Crystal record: Ir3NiSi2 (Ibam)

This crystal was built from Ir3NiSi2 (P-4m2) by rearranging the Ni and Ir atoms into a pattern of space group Ibam.

Method
The geometry is from r2SCAN (VASP, 450 eV cutoff) under symmetry constraints. Single-point runs followed with the hybrid HSE06 (VASP). Values from PBEsol (VASP) and the machine-learned potential MACE-MPA-0 follow a separate relaxation.

Computing times, on virtual CPUs of a shared Intel Xeon server
Method | k-points | One run
r2SCAN (VASP) | 6×6×6 | not given
r2SCAN (GPAW) | 6×6×6 | 11 min on 8 CPUs
PBEsol (VASP) | 6×6×6 | not given
r2SCAN-L (VASP) | 6×6×6 | not given
LAK (VASP) | 6×6×6 | not given
HSE06 (VASP) | 6×6×6 | not given
MACE-MPA-0 | n/a | under 1 s on 1 CPU
One run is the wall time to compute the 12-atom cell from scratch, at fixed geometry with those k-points, plus any analysis of its bands, orbitals and charges, which differs between methods. HSE06 (VASP) takes its exact exchange from every second k-point along each axis.

The properties listed below are for a state with no moment on Ni. HSE06 tends to make a metal's bands too wide and its moments too large, so a GGA is often nearer to measurement. The density of states is a broadened average over interpolated bands, and can be 20% or more from the value at the Fermi level itself.

Structure
The crystal is orthorhombic (Ibam). Its primitive cell in POSCAR format:
Ir3NiSi2
1.0
-3.9112 3.9112 0
-3.9784 -3.9784 0
3.9448 0.0336 5.5094
Si Ni Ir
4 2 6
Direct
0.3776 0.8725 0.2451
0.8674 0.3725 0.2451
0.1288 0.1237 0.7474
0.6186 0.6237 0.7474
0.9981 0.9981 0.9962
0.9981 0.4981 0.9962
0.4981 0.4981 0.9962
0.4981 0.9981 0.9962
0.2409 0.7409 0.4819
0.7553 0.2553 0.5106
0.2409 0.2409 0.4819
0.7553 0.7553 0.5106

Properties
Property | r2SCAN | HSE06 | PBEsol | MACE-MPA-0
Formation energy (eV/atom) | −0.531 | n/a | −0.482 | −0.487
Volume per atom (Å³) | 14.29 | n/a | 14.15 | 14.51
Bulk modulus (GPa) | n/a | n/a | n/a | 202
Density of states within 0.4 eV of E_F (states/eV per atom) | 0.60 | 0.37 | 0.67 | n/a

It has no band gap in r2SCAN, and the states at the Fermi level are mainly Ir d and Ni d. It has none in HSE06 either.

Stability
At 0 K, MACE-MPA-0 finds no imaginary vibration at the zone centre. In r2SCAN another ordering, of space group I-42d, lies 17 meV/atom lower.